Relaxed structures: MoSSe

In MoSSe at 1 GPa, every Mo atom was replaced by Hf, Ta or W. Each began in the structure of MoSSe, and the atoms and the lattice relaxed at 1 GPa within its symmetry.

HfSSe (P-6m2), at 1 GPa, relaxed in PBE+D3(BJ) (GPAW) (doubtful):
{"group": "P-6m2", "cell": {"a": 3.557, "c": 12.131}, "sites": [["Hf", "1d", "1/3", "2/3", 0.5], ["Hf", "1e", "2/3", "1/3", 0], ["S", "2i", "2/3", "1/3", 0.3724], ["Se", "2h", "1/3", "2/3", 0.1398]]}

TaSSe (P-6m2), at 1 GPa, relaxed in PBE+D3(BJ) (GPAW):
{"group": "P-6m2", "cell": {"a": 3.349, "c": 12.183}, "sites": [["S", "2i", "2/3", "1/3", 0.3729], ["Se", "2h", "1/3", "2/3", 0.1401], ["Ta", "1d", "1/3", "2/3", 0.5], ["Ta", "1e", "2/3", "1/3", 0]]}

WSSe (P-6m2), at 1 GPa, relaxed in PBE+D3(BJ) (GPAW):
{"group": "P-6m2", "cell": {"a": 3.203, "c": 12.305}, "sites": [["S", "2i", "2/3", "1/3", 0.3735], ["Se", "2h", "1/3", "2/3", 0.1391], ["W", "1d", "1/3", "2/3", 0.5], ["W", "1e", "2/3", "1/3", 0]]}
